Relaxed structures: GeBiSbS4

In GeBiSbS4, every Bi atom was replaced by Sc or In. Each began in the structure of GeBiSbS4, and the atoms and the lattice relaxed within its symmetry.

GeScSbS4 (I-4m2), unstable to distortion according to a learned potential, relaxed in PBE (GPAW):
{"group": "I-4m2", "cell": {"a": 5.382, "c": 10.723}, "sites": [["Ge", "2a", 0, 0, 0], ["S", "4e", 0, 0, 0.2622], ["S", "4f", 0, 0.5, 0.001], ["Sb", "2d", 0, 0.5, 0.75], ["Sc", "2b", 0, 0, 0.5]]}

GeInSbS4 (I-4m2), unstable to distortion according to a learned potential, relaxed in PBE (GPAW):
{"group": "I-4m2", "cell": {"a": 5.448, "c": 10.705}, "sites": [["Ge", "2a", 0, 0, 0], ["In", "2b", 0, 0, 0.5], ["S", "4e", 0, 0, 0.254], ["S", "4f", 0, 0.5, 0.5], ["Sb", "2d", 0, 0.5, 0.75]]}

GeInSbS4 (I-4m2), held on the lattice of GeBiSbS4, relaxed in PBE (GPAW):
{"group": "I-4m2", "cell": {"a": 5.562, "c": 11.046}, "sites": [["Ge", "2a", 0, 0, 0], ["In", "2b", 0, 0, 0.5], ["S", "4e", 0, 0, 0.2584], ["S", "4f", 0, 0.5, 0.506], ["Sb", "2d", 0, 0.5, 0.75]]}
